Relaxed structures: InSiS3

In InSiS3, one Si atom in 6 was replaced by Al or Sb. All runs used one cell of 30 atoms, in which the atoms and the lattice relaxed.

InSiS3 (P-31m), relaxed in r2SCAN+D3(BJ) (VASP):
{"group": "P-31m", "cell": {"a": 6.202, "c": 6.52}, "sites": [["In", "2c", "1/3", "2/3", 0], ["S", "6k", 0, 0.3319, 0.7425], ["Si", "2e", 0, 0, 0.1726]]}

InSiS3 (P-31m), relaxed in LDA (SIESTA):
{"group": "P-31m", "cell": {"a": 6.159, "c": 6.25}, "sites": [["In", "2c", "1/3", "2/3", 0], ["S", "6k", 0, 0.3353, 0.7287], ["Si", "2e", 0, 0, 0.1799]]}

Al substituting for Si in InSiS3 (P-31m), 1 in 6, spin-polarized, relaxed in r2SCAN+D3(BJ) (VASP):
{"group": "R3m", "cell": {"a": 10.796, "c": 19.533}, "sites": [["Al", "3a", 0, 0, 0.9318], ["In", "18c", 0.0004, 0.3314, 0.3327], ["S", "9b", 0.1001, 0.55, 0.5832], ["S", "9b", 0.1101, 0.2202, 0.2477], ["S", "9b", 0.1105, 0.2209, 0.5815], ["S", "9b", 0.22, 0.11, 0.0851], ["S", "9b", 0.2205, 0.1103, 0.7525], ["S", "9b", 0.2205, 0.1103, 0.4199], ["Si", "3a", 0, 0, 0.0613], ["Si", "3a", 0, 0, 0.2764], ["Si", "3a", 0, 0, 0.3916], ["Si", "3a", 0, 0, 0.609], ["Si", "3a", 0, 0, 0.724]]}

Al substituting for Si in InSiS3 (P-31m), 1 in 6, spin-polarized, relaxed in LDA (SIESTA):
{"group": "R3m", "cell": {"a": 10.72, "c": 18.588}, "sites": [["Al", "3a", 0, 0, 0.9269], ["In", "18c", 0.0002, 0.3318, 0.3333], ["S", "9b", 0.0967, 0.5483, 0.5774], ["S", "9b", 0.11, 0.555, 0.243], ["S", "9b", 0.1107, 0.5554, 0.9099], ["S", "9b", 0.2216, 0.1108, 0.0902], ["S", "9b", 0.2218, 0.4437, 0.0922], ["S", "9b", 0.2221, 0.4443, 0.4246], ["Si", "3a", 0, 0, 0.0602], ["Si", "3a", 0, 0, 0.2741], ["Si", "3a", 0, 0, 0.395], ["Si", "3a", 0, 0, 0.6058], ["Si", "3a", 0, 0, 0.7267]]}

Sb substituting for Si in InSiS3 (P-31m), 1 in 6, spin-polarized, relaxed in r2SCAN+D3(BJ) (VASP):
{"group": "R3m", "cell": {"a": 10.895, "c": 19.476}, "sites": [["In", "18c", 0.0023, 0.338, 0.0023], ["S", "9b", 0.071, 0.5355, 0.5803], ["S", "9b", 0.1094, 0.2187, 0.2499], ["S", "9b", 0.1097, 0.2194, 0.5844], ["S", "9b", 0.2139, 0.107, 0.0793], ["S", "9b", 0.2189, 0.1095, 0.4229], ["S", "9b", 0.2197, 0.1098, 0.7553], ["Sb", "3a", 0, 0, 0.9133], ["Si", "3a", 0, 0, 0.0445], ["Si", "3a", 0, 0, 0.279], ["Si", "3a", 0, 0, 0.3948], ["Si", "3a", 0, 0, 0.6115], ["Si", "3a", 0, 0, 0.7269]]}

Sb substituting for Si in InSiS3 (P-31m), 1 in 6, spin-polarized, relaxed in rev-vdW-DF2 (VASP):
{"group": "R3m", "cell": {"a": 10.951, "c": 19.404}, "sites": [["In", "18c", 0.0022, 0.3378, 0.0026], ["S", "9b", 0.0689, 0.5344, 0.5789], ["S", "9b", 0.1095, 0.2191, 0.2482], ["S", "9b", 0.1099, 0.2199, 0.5831], ["S", "9b", 0.2137, 0.1069, 0.0807], ["S", "9b", 0.2191, 0.1096, 0.4246], ["S", "9b", 0.2201, 0.1101, 0.7571], ["Sb", "3a", 0, 0, 0.9105], ["Si", "3a", 0, 0, 0.0436], ["Si", "3a", 0, 0, 0.2782], ["Si", "3a", 0, 0, 0.3953], ["Si", "3a", 0, 0, 0.611], ["Si", "3a", 0, 0, 0.7278]]}

Sb substituting for Si in InSiS3 (P-31m), 1 in 6, spin-polarized, relaxed in LDA (SIESTA):
{"group": "R3m", "cell": {"a": 10.813, "c": 18.722}, "sites": [["In", "18c", 0.0022, 0.3377, 0.0028], ["S", "9b", 0.0655, 0.5327, 0.576], ["S", "9b", 0.1104, 0.2208, 0.2452], ["S", "9b", 0.1108, 0.2216, 0.5809], ["S", "9b", 0.2145, 0.1072, 0.0831], ["S", "9b", 0.2211, 0.1105, 0.4275], ["S", "9b", 0.2219, 0.4439, 0.4266], ["Sb", "3a", 0, 0, 0.9073], ["Si", "3a", 0, 0, 0.0434], ["Si", "3a", 0, 0, 0.2767], ["Si", "3a", 0, 0, 0.397], ["Si", "3a", 0, 0, 0.6104], ["Si", "3a", 0, 0, 0.7305]]}
